Relaxed structures: SrCaIr2Si2

One point defect at a time was put into SrCaIr2Si2: Ca vacancy; Sr vacancy; Ir vacancy. The perfect cell has 24 atoms. Its lattice was held, and the atoms relaxed.

SrCaIr2Si2 (P4mm), relaxed in r2SCAN:
{"group": "P4mm", "cell": {"a": 4.096, "c": 7.886}, "sites": [["Ca", "1b", 0.5, 0.5, 0.6412], ["Ir", "2c", 0, 0.5, 0.3434], ["Si", "1a", 0, 0, 0.5046], ["Si", "1b", 0.5, 0.5, 0.1854], ["Sr", "1a", 0, 0, 0.0072]]}

A neutral Ca vacancy in SrCaIr2Si2 (P4mm), 24-atom cell, relaxed in r2SCAN:
{"group": "I4mm", "cell": {"a": 8.192, "c": 15.773}, "sites": [["Ca", "2a", 0, 0, 0.9297], ["Ca", "4b", 0, 0.5, 0.431], ["Ir", "8d", 0, 0.2493, 0.5785], ["Ir", "8d", 0, 0.2503, 0.078], ["Si", "2a", 0, 0, 0.1559], ["Si", "2a", 0, 0, 0.6563], ["Si", "4b", 0, 0.5, 0.1566], ["Si", "8c", 0.2483, 0.2483, 0.4978], ["Sr", "8c", 0.2484, 0.2484, 0.2475]]}

A neutral Ca vacancy in SrCaIr2Si2 (P4mm), 24-atom cell, relaxed in PBEsol:
{"group": "I4mm", "cell": {"a": 8.165, "c": 15.086}, "sites": [["Ca", "2a", 0, 0, 0.9244], ["Ca", "4b", 0, 0.5, 0.427], ["Ir", "8d", 0, 0.2485, 0.5788], ["Ir", "8d", 0, 0.2505, 0.0773], ["Si", "2a", 0, 0, 0.1589], ["Si", "2a", 0, 0, 0.6631], ["Si", "4b", 0, 0.5, 0.1611], ["Si", "8c", 0.2477, 0.2477, 0.4933], ["Sr", "8c", 0.2465, 0.2465, 0.251]]}

A neutral Sr vacancy in SrCaIr2Si2 (P4mm), 24-atom cell, relaxed in r2SCAN:
{"group": "I4mm", "cell": {"a": 8.192, "c": 15.773}, "sites": [["Ca", "8c", 0.2476, 0.2476, 0.1784], ["Ir", "8d", 0, 0.2489, 0.8276], ["Ir", "8d", 0, 0.2509, 0.3289], ["Si", "2a", 0, 0, 0.2507], ["Si", "2a", 0, 0, 0.7471], ["Si", "4b", 0, 0.5, 0.2482], ["Si", "8c", 0.2478, 0.2478, 0.9076], ["Sr", "2a", 0, 0, 0.4952], ["Sr", "4b", 0, 0.5, 0.4952]]}

A neutral Sr vacancy in SrCaIr2Si2 (P4mm), 24-atom cell, relaxed in PBEsol:
{"group": "I4mm", "cell": {"a": 8.165, "c": 15.086}, "sites": [["Ca", "8c", 0.2462, 0.2462, 0.1737], ["Ir", "8d", 0, 0.2484, 0.8278], ["Ir", "8d", 0, 0.2511, 0.3296], ["Si", "2a", 0, 0, 0.2481], ["Si", "2a", 0, 0, 0.7417], ["Si", "4b", 0, 0.5, 0.2443], ["Si", "8c", 0.2471, 0.2471, 0.9129], ["Sr", "2a", 0, 0, 0.4991], ["Sr", "4b", 0, 0.5, 0.4984]]}

A neutral Ir vacancy in SrCaIr2Si2 (P4mm), 24-atom cell, relaxed in r2SCAN:
{"group": "Imm2", "cell": {"a": 8.192, "b": 8.192, "c": 15.773}, "sites": [["Ca", "4c", 0.2429, 0.5, 0.1825], ["Ca", "4c", 0.2433, 0, 0.1811], ["Ir", "2a", 0, 0, 0.3302], ["Ir", "2a", 0, 0, 0.8263], ["Ir", "2b", 0, 0.5, 0.8282], ["Ir", "8e", 0.2466, 0.2529, 0.8283], ["Si", "4c", 0.2377, 0.5, 0.394], ["Si", "4c", 0.2464, 0.5, 0.91], ["Si", "4d", 0, 0.2537, 0.7449], ["Si", "4d", 0, 0.2606, 0.2607], ["Sr", "4d", 0, 0.244, 0.9944], ["Sr", "4d", 0, 0.2541, 0.494]]}

A neutral Ir vacancy in SrCaIr2Si2 (P4mm), 24-atom cell, relaxed in PBEsol:
{"group": "Imm2", "cell": {"a": 8.165, "b": 8.165, "c": 15.086}, "sites": [["Ca", "4c", 0.2439, 0.5, 0.1784], ["Ca", "4c", 0.2442, 0, 0.1773], ["Ir", "2a", 0, 0, 0.3295], ["Ir", "2a", 0, 0, 0.8271], ["Ir", "2b", 0, 0.5, 0.8284], ["Ir", "8e", 0.2462, 0.2534, 0.8284], ["Si", "4c", 0.2361, 0.5, 0.3984], ["Si", "4c", 0.2466, 0.5, 0.915], ["Si", "4d", 0, 0.2533, 0.7404], ["Si", "4d", 0, 0.2626, 0.2567], ["Sr", "4d", 0, 0.2444, 0.998], ["Sr", "4d", 0, 0.2537, 0.4969]]}
